YZr3C2S2 (P3m1)

The starting structure is a calculated one from the Open Quantum Materials Database.

How was it computed?
Structure relaxed by r2SCAN in our DFT code. Relaxed separately: PBEsol (our DFT code) and the machine-learned potential PET-MAD-S 1.6.

Computing times, on virtual CPUs of a shared Intel Xeon server
Method | k-points | One run
r2SCAN (our DFT code) | 12×12×3 | 89 s on 2 CPUs
r2SCAN (VASP) | 12×12×3 | not given
PBEsol (our DFT code) | 12×12×3 | 84 s on 1 CPU
HSE06 (our DFT code) | 11×11×3 | 4.5 min on 6 CPUs
PET-MAD-S 1.6 | n/a | under 1 s on 1 CPU
One run is the wall time to compute the 8-atom cell from scratch, at fixed geometry with those k-points, plus any analysis of its bands, orbitals and charges, which differs between methods.

The formation energy's elemental references include diamond-cubic C and the S8 molecule. The density of states is a broadened average over interpolated bands, and can be 20% or more from the value at the Fermi level itself.

What does the calculation predict?
Property | Method and value
Formation energy (eV/atom) | r2SCAN gives −1.562, PBEsol gives −1.441, PET-MAD-S 1.6 gives −1.572
Volume per atom (Å³) | r2SCAN gives 16.30, PBEsol gives 15.78, PET-MAD-S 1.6 gives 16.31
Bulk modulus (GPa) | PBEsol gives 161, PET-MAD-S 1.6 gives 138
Density of states at E_F (states/eV per atom) | r2SCAN gives 0.35, PBEsol gives 0.37
Shear modulus (GPa) | PBEsol gives 112, PET-MAD-S 1.6 gives 101

It has no band gap in r2SCAN, and the states at the Fermi level are mainly Zr d. It has none in HSE06 either.

What is known of its stability?
At 0 K, PBEsol finds no imaginary vibration at the zone centre.

Where are the atoms?
data_YZr3C2S2
_symmetry_space_group_name_H-M 'P3m1'
_symmetry_Int_Tables_number 156
_cell_length_a 3.481
_cell_length_b 3.481
_cell_length_c 12.423
_cell_angle_alpha 90
_cell_angle_beta 90
_cell_angle_gamma 120
loop_
_atom_site_label
_atom_site_fract_x
_atom_site_fract_y
_atom_site_fract_z
C1 0.6667 0.3333 0.4
C2 0.6667 0.3333 0.8835
S1 0 0 0.6434
S2 0.3333 0.6667 0.159
Y1 0 0 0.9998
Zr1 0 0 0.3022
Zr2 0.3333 0.6667 0.4971
Zr3 0.3333 0.6667 0.7904